Relaxed structures: WSnTe4

In WSnTe4, every W atom was replaced by Ti or Mo. Each began in the structure of WSnTe4, and the atoms and the lattice relaxed within its symmetry.

WSnTe4 (P3m1), unstable to distortion according to a learned potential, relaxed in rVV10 (our DFT code):
{"group": "P3m1", "cell": {"a": 3.894, "c": 13.793}, "sites": [["Sn", "1b", "1/3", "2/3", 0.6239], ["Te", "1a", 0, 0, 0.0031], ["Te", "1a", 0, 0, 0.4802], ["Te", "1b", "1/3", "2/3", 0.2496], ["Te", "1c", "2/3", "1/3", 0.7666], ["W", "1c", "2/3", "1/3", 0.1267]]}

WSnTe4 (P3m1), unstable to distortion according to a learned potential, relaxed in rev-vdW-DF2 (CP2K):
{"group": "P3m1", "cell": {"a": 3.829, "c": 14.116}, "sites": [["Sn", "1b", "1/3", "2/3", 0.6241], ["Te", "1a", 0, 0, 0.0047], ["Te", "1a", 0, 0, 0.4775], ["Te", "1b", "1/3", "2/3", 0.2476], ["Te", "1c", "2/3", "1/3", 0.7699], ["W", "1c", "2/3", "1/3", 0.1263]]}

TiSnTe4 (P3m1), relaxed in r2SCAN+rVV10 (our DFT code):
{"group": "P3m1", "cell": {"a": 3.972, "c": 13.379}, "sites": [["Sn", "1b", "1/3", "2/3", 0.6231], ["Te", "1a", 0, 0, 0.0062], ["Te", "1a", 0, 0, 0.4884], ["Te", "1b", "1/3", "2/3", 0.2478], ["Te", "1c", "2/3", "1/3", 0.757], ["Ti", "1c", "2/3", "1/3", 0.1276]]}

TiSnTe4 (P3m1), relaxed in rVV10 (our DFT code):
{"group": "P3m1", "cell": {"a": 4.036, "c": 13.267}, "sites": [["Sn", "1b", "1/3", "2/3", 0.623], ["Te", "1a", 0, 0, 0.0047], ["Te", "1a", 0, 0, 0.4816], ["Te", "1b", "1/3", "2/3", 0.2499], ["Te", "1c", "2/3", "1/3", 0.7631], ["Ti", "1c", "2/3", "1/3", 0.1277]]}

TiSnTe4 (P3m1), relaxed in rev-vdW-DF2 (CP2K):
{"group": "P3m1", "cell": {"a": 4.011, "c": 13.339}, "sites": [["Sn", "1b", "1/3", "2/3", 0.6229], ["Te", "1a", 0, 0, 0.0056], ["Te", "1a", 0, 0, 0.4816], ["Te", "1b", "1/3", "2/3", 0.2492], ["Te", "1c", "2/3", "1/3", 0.7629], ["Ti", "1c", "2/3", "1/3", 0.1279]]}

MoSnTe4 (P3m1), unstable to distortion according to a learned potential, relaxed in r2SCAN+rVV10 (our DFT code):
{"group": "P3m1", "cell": {"a": 3.851, "c": 13.64}, "sites": [["Mo", "1c", "2/3", "1/3", 0.1267], ["Sn", "1b", "1/3", "2/3", 0.6237], ["Te", "1a", 0, 0, 0.0038], ["Te", "1a", 0, 0, 0.4875], ["Te", "1b", "1/3", "2/3", 0.249], ["Te", "1c", "2/3", "1/3", 0.7594]]}

MoSnTe4 (P3m1), unstable to distortion according to a learned potential, relaxed in rVV10 (our DFT code):
{"group": "P3m1", "cell": {"a": 3.888, "c": 13.714}, "sites": [["Mo", "1c", "2/3", "1/3", 0.127], ["Sn", "1b", "1/3", "2/3", 0.6237], ["Te", "1a", 0, 0, 0.0019], ["Te", "1a", 0, 0, 0.4783], ["Te", "1b", "1/3", "2/3", 0.2514], ["Te", "1c", "2/3", "1/3", 0.7676]]}

MoSnTe4 (P3m1), unstable to distortion according to a learned potential, relaxed in rev-vdW-DF2 (CP2K):
{"group": "P3m1", "cell": {"a": 3.825, "c": 14.068}, "sites": [["Mo", "1c", "2/3", "1/3", 0.1266], ["Sn", "1b", "1/3", "2/3", 0.6239], ["Te", "1a", 0, 0, 0.0034], ["Te", "1a", 0, 0, 0.4765], ["Te", "1b", "1/3", "2/3", 0.2494], ["Te", "1c", "2/3", "1/3", 0.7702]]}
